Crystal record: Fe2Pt8CoNi5 (I-42m)

This crystal was derived from FePt4Ni3 (P-4m2; itself made from Ni3Fe by substitution) by replacing 16.7% of the Ni by Co in an ordered pattern.

We optimised the atoms and lattice with plane-wave PBE in VASP, keeping the symmetry. For comparison we relaxed it with the machine-learned potential SevenNet-l3i5.

Computing times, on virtual CPUs of a shared server
Method | k-points | One run
PBE (VASP) | 6×6×6 | 3.5 min on 12 CPUs
SevenNet-l3i5 | n/a | 1.2 s on 1 CPU
One run is the wall time to compute the 16-atom cell from scratch, at fixed geometry with those k-points, plus any analysis of its bands, orbitals and charges, which differs between methods.

The density of states is a broadened average over interpolated bands, and can be 20% or more from the value at the Fermi level itself. The spins were started parallel, and another order may lie lower.

The crystal is tetragonal (I-42m). Its primitive cell in extended XYZ format, in Å:
16
Lattice="-3.7791 3.7791 0 -3.7791 -3.7791 0 3.7791 0 7.5991" pbc="T T T"
Fe 0 0 0
Fe -3.779 0 0
Co -1.89 -1.89 0
Ni -1.89 1.89 0
Ni -3.786 -1.89 1.781
Ni -3.773 1.89 1.781
Ni 1.89 0.007 5.818
Ni -1.89 -0.007 5.818
Pt -5.669 0.003 1.752
Pt -1.89 -0.003 1.752
Pt 0 0 3.8
Pt -3.779 0 3.8
Pt -1.89 -1.89 3.786
Pt -1.89 1.89 3.813
Pt -0.003 1.89 5.847
Pt 0.003 -1.89 5.847

At 0 K, SevenNet-l3i5 finds it unstable, with imaginary vibration at the zone centre (down to 47i cm⁻¹). Its PBE energy of mixing from FePt4Ni3 and FePt4Co3 in the P-4m2 structure is −3 meV/atom.

Property | PBE | SevenNet-l3i5
Formation energy (eV/atom) | −0.116 | −0.081
Spin moment per atom (μB) | 0.81 | n/a
Volume per atom (Å³) | 13.57 | 13.31
Density of states within 0.4 eV of E_F (states/eV per atom) | 1.07 | n/a

It has no band gap in PBE, and the states at the Fermi level are mainly Pt d and Ni d.